Crystal record: LuMn3CoC (P6/mmm)

The starting structure is that of PrCo4B (P6/mmm), with the Co on one of its sites replaced by Mn, Pr replaced by Lu, and B replaced by C.

Method
VASP relaxed the atoms and the lattice in PBE, with PBE PAW potentials (C, Mn_pv, Co, Lu_3), a 520 eV cutoff, Gaussian smearing of 0.1 eV and 6×6×4 k-points along the computed cell's own vectors. The spins are collinear and spin–orbit coupling is left out, so no moment has an orbital part. An atom's moment is the part within a sphere round it, so the atoms' moments needn't add up to the cell's. In a test, such moments on V to Ni lay typically 0.2 to 0.4 μB from measured ordered moments. In a test, a search of spin orders like the one below ended with antiparallel spins for three in four known antiferromagnets, and with parallel ones for seven in eight ferromagnets.

Computing times, on virtual CPUs of a shared server
Method | k-points | Work | Runs | Total CPU time
PBE (VASP) | 6×6×4 | 1 cell of 12 atoms, relaxed | 7 | 17 h
A total includes any relaxation, mostly from another method's geometry, and further runs for band edges, spin states, other properties or references, whose cells and meshes can differ.

The PBE formation energy is against the pure elements, each relaxed by the same method, and has no fitted corrections. In a test on known compounds, such values lay typically 0.05 eV per atom from measured enthalpies, and over 0.18 in one case of ten. It doesn't show whether the crystal is stable against other compounds.

Structure
The crystal is hexagonal (P6/mmm). Its 12-atom cell in JSON:
{"lattice_angstrom": [[5.0661, 0.0, 0.0], [-2.533, 4.3873, 0.0], [0.0, 0.0, 6.8123]], "species": ["C", "C", "Mn", "Mn", "Mn", "Mn", "Mn", "Mn", "Co", "Co", "Lu", "Lu"], "fractional": [[0.3333, 0.6667, 0.5], [0.6667, 0.3333, 0.5], [0.0, 0.5, 0.2959], [0.5, 0.0, 0.2959], [0.5, 0.5, 0.2959], [0.0, 0.5, 0.7041], [0.5, 0.0, 0.7041], [0.5, 0.5, 0.7041], [0.6667, 0.3333, 0.0], [0.3333, 0.6667, 0.0], [0.0, 0.0, 0.5], [0.0, 0.0, 0.0]]}

Spin moments in μB, in the same order of atoms:
PBE: −0.10 −0.10 1.93 1.93 1.93 1.93 1.93 1.93 1.40 1.40 −0.08 −0.21

Results
Net spin moment of the 12-atom cell: PBE gives 14.07 μB
Formation energy: PBE gives −0.093 eV/atom
Volume: PBE gives 12.62 Å³ per atom

In PBE the state given has parallel spins, and no gap or one of under 0.1 eV. Its spins started with sizes of 4 μB on Mn and 2.5 μB on Co. The crystal was first relaxed from a start with parallel spins, and two other patterns of signs were then tried at that geometry. The first state is the one given. The nearest other had antiparallel spins that cancel, and lay 13 meV per atom of Co or Mn above it. An order that wasn't tried may lie lower. The relaxation kept the symmetry of the atoms and their starting spins. Any distortions of under 0.02 Å were then averaged out.